Crystal record: Y2InGaN4 (R3m)

Y2InGaN4 was built from Y2ScGaN4 (R3m; itself made from ScN by substitution) by replacing Sc by In.

Method
Our DFT code relaxed the cell in PBEsol, with our DFT code's soft PAW datasets, plane waves to 420 eV, Gaussian smearing of 0.02 eV. That geometry also served for the hybrid HSE06 (our DFT code). A copy was also relaxed with the machine-learned potential PET-OMat-S+D3(BJ).

Computing times, on virtual CPUs of a shared Intel Xeon (Granite Rapids) server
Method | k-points | One run
PBEsol (our DFT code) | 9×9×9 | 82 s on 1 CPU
revTPSS (VASP) | 9×9×9 | not given
HSE06 (our DFT code) | 5×5×5 | 75 s on 4 CPUs
PET-OMat-S+D3(BJ) | n/a | under 1 s on 1 CPU
One run is the wall time to compute the 8-atom cell from scratch, at fixed geometry with those k-points, plus any analysis of its bands, orbitals and charges, which differs between methods.

A machine-learned potential finds that this structure, once disturbed, distorts and gains at least 41 meV per atom. The HSE06 k-mesh misses a band edge, which was reached by a step of 0.34 eV along the PBEsol bands.

Structure
data_Y2InGaN4
_symmetry_space_group_name_H-M 'R3m'
_symmetry_Int_Tables_number 160
_cell_length_a 3.324
_cell_length_b 3.324
_cell_length_c 31.714
_cell_angle_alpha 90
_cell_angle_beta 90
_cell_angle_gamma 120
loop_
_atom_site_label
_atom_site_fract_x
_atom_site_fract_y
_atom_site_fract_z
N1 0 0 0.3783
N2 0 0 0.1301
N3 0 0 0.8691
N4 0 0 0.6237
In1 0 0 0.7532
Ga1 0 0 0.4992
Y1 0 0 0.0017
Y2 0 0 0.2448

Properties
Property | PBEsol | HSE06 | PET-OMat-S+D3(BJ)
Band gap (eV) | 1.02 | 2.10 | n/a
Formation energy (eV/atom) | −0.850 | n/a | −0.922
Volume per atom (Å³) | 12.64 | n/a | 12.75
Harmonic-mean electron mass (m_e) | 0.320 | n/a | n/a

In PBEsol the gap is indirect; the valence edge is mainly N p; the conduction edge is mainly Y d.

Stability
At 0 K, PBEsol finds it unstable against strain.